HfTeS4 (C2/m)

This crystal was built from ZrTeS4 (C2/m) by replacing Zr by Hf.

Method
We optimised the atoms and lattice with plane-wave HSE06+D3 in VASP, keeping the symmetry. We then ran RPA@r2SCAN (VASP) on the result. For comparison we relaxed it with r2SCAN+D3(BJ) (our DFT code).

Computing times, on virtual CPUs of a shared Intel Xeon server
Method | k-points | One run
HSE06+D3 (VASP) | 3×2×3 | not given
r2SCAN+D3(BJ) (our DFT code) | 6×4×6 | 72 s on 1 CPU
OFR2 (VASP) | 6×4×6 | not given
GLLB-SC (GPAW) | 6×4×6 | not given
HISS+SOC (our DFT code) | 4×2×4 | 3.3 min on 2 CPUs
RPA@r2SCAN (VASP) | n/a | not given
One run is the wall time to compute the 6-atom cell from scratch, at fixed geometry with those k-points, plus any analysis of its bands, orbitals and charges, which differs between methods. Semilocal runs correct the energies, forces and stresses of HSE06+D3 (VASP) for a coarse k-mesh, and a single run's time leaves them out. The RPA's time for a cell covers about twenty starts of its program, on the primitive cell and several k-meshes, which count as one run.

Spin-orbit coupling is left out of the properties listed below, though the crystal holds Te. The formation energy's elemental references include the S8 molecule. The RPA's numerical error is about 5 meV per atom in a crystal with a clear gap and 15 in one without, or at times three times that, so it doesn't resolve smaller differences. HSE06+D3 (VASP): In tests on layered crystals, this functional mostly had a layer's own lattice within 1%, but put the layers 2 to 3% too far apart. The HSE06+D3 k-mesh is coarse, which can put its gap about 0.1 eV off.

Structure
The crystal is monoclinic (C2/m). Its primitive cell in POSCAR format:
HfTeS4
1.0
0 3.6803 0
-2.8674 0 5.8331
6.786 -1.8402 -0.2264
S Hf Te
4 1 1
Direct
0.1219 0.7996 0.2439
0.8781 0.2004 0.7561
0.3819 0.7223 0.7638
0.6181 0.2777 0.2362
0 0 0
0.5 0.5 0

Properties
Method | Band gap (eV) | Formation energy (eV/atom) | Volume per atom (Å³) | Harmonic-mean hole mass (m_e)
HSE06+D3 | 1.55 | n/a | 23.88 | n/a
r2SCAN+D3(BJ) | 1.13 | −0.936 | 23.57 | 0.27
RPA@r2SCAN | n/a | −0.890 | n/a | n/a

In HSE06+D3 the valence edge is mainly S p. The machine-learned potential PET-OMAD-S+D3(BJ) disagrees on the volume per atom, giving 21.44 Å³.

Stability
At 0 K, HSE06+D3 finds it unstable, with imaginary vibration at the zone centre (down to 55i cm⁻¹), though rVV10 in our DFT code finds no imaginary vibration at the zone centre.